Crystal record: Nb4Co3PtGe4 (Pm)

Nb4Co3PtGe4 was derived from NbCoGe (Pnma) by replacing 25% of the Co by Pt in an ordered pattern.

How was it computed?
r2SCAN: meta-GGA DFT (VASP), gave the structure
PBEsol: plane-wave DFT (VASP), relaxed for itself
SevenNet-l3i5: machine-learned potential, relaxed for itself

Computing times, on virtual CPUs of a shared Intel Xeon server
Method | k-points | One run
r2SCAN (VASP) | 5×8×5 | not given
r2SCAN (GPAW) | 5×8×5 | 14 min on 8 CPUs
PBEsol (VASP) | 5×8×5 | not given
SevenNet-l3i5 | n/a | 1 s on 1 CPU
One run is the wall time to compute the 12-atom cell from scratch, at fixed geometry with those k-points, plus any analysis of its bands, orbitals and charges, which differs between methods.

The properties listed below are for a state with no moment on Co. The density of states is a broadened average over interpolated bands, and can be 20% or more from the value at the Fermi level itself.

Where are the atoms?
data_Nb4Co3PtGe4
_symmetry_space_group_name_H-M 'Pm'
_symmetry_Int_Tables_number 6
_cell_length_a 6.37
_cell_length_b 3.755
_cell_length_c 7.239
_cell_angle_alpha 90
_cell_angle_beta 90.73
_cell_angle_gamma 90
loop_
_atom_site_label
_atom_site_fract_x
_atom_site_fract_y
_atom_site_fract_z
Pt1 0.6447 0 0.0643
Co1 0.357 0.5 0.9382
Co2 0.8642 0.5 0.5577
Co3 0.1412 0 0.4386
Ge1 0.7746 0 0.393
Ge2 0.2272 0.5 0.6213
Ge3 0.7368 0.5 0.86
Ge4 0.2595 0 0.1234
Nb1 0.5174 0 0.6755
Nb2 0.4707 0.5 0.3283
Nb3 0.9775 0.5 0.183
Nb4 0.0292 0 0.8166

What is known of its stability?
At 0 K, SevenNet-l3i5 finds no imaginary vibration in a supercell of 48 atoms.

What does the calculation predict?
Formation energy (eV/atom): r2SCAN gives −0.480, PBEsol gives −0.564, SevenNet-l3i5 gives −0.509
Volume per atom (Å³): r2SCAN gives 14.43, PBEsol gives 14.23, SevenNet-l3i5 gives 14.80
Bulk modulus (GPa): SevenNet-l3i5 gives 195
Density of states within 0.4 eV of E_F (states/eV per atom): r2SCAN gives 0.55, PBEsol gives 0.60

It has no band gap in r2SCAN, and the states at the Fermi level are mainly Co d and Nb d.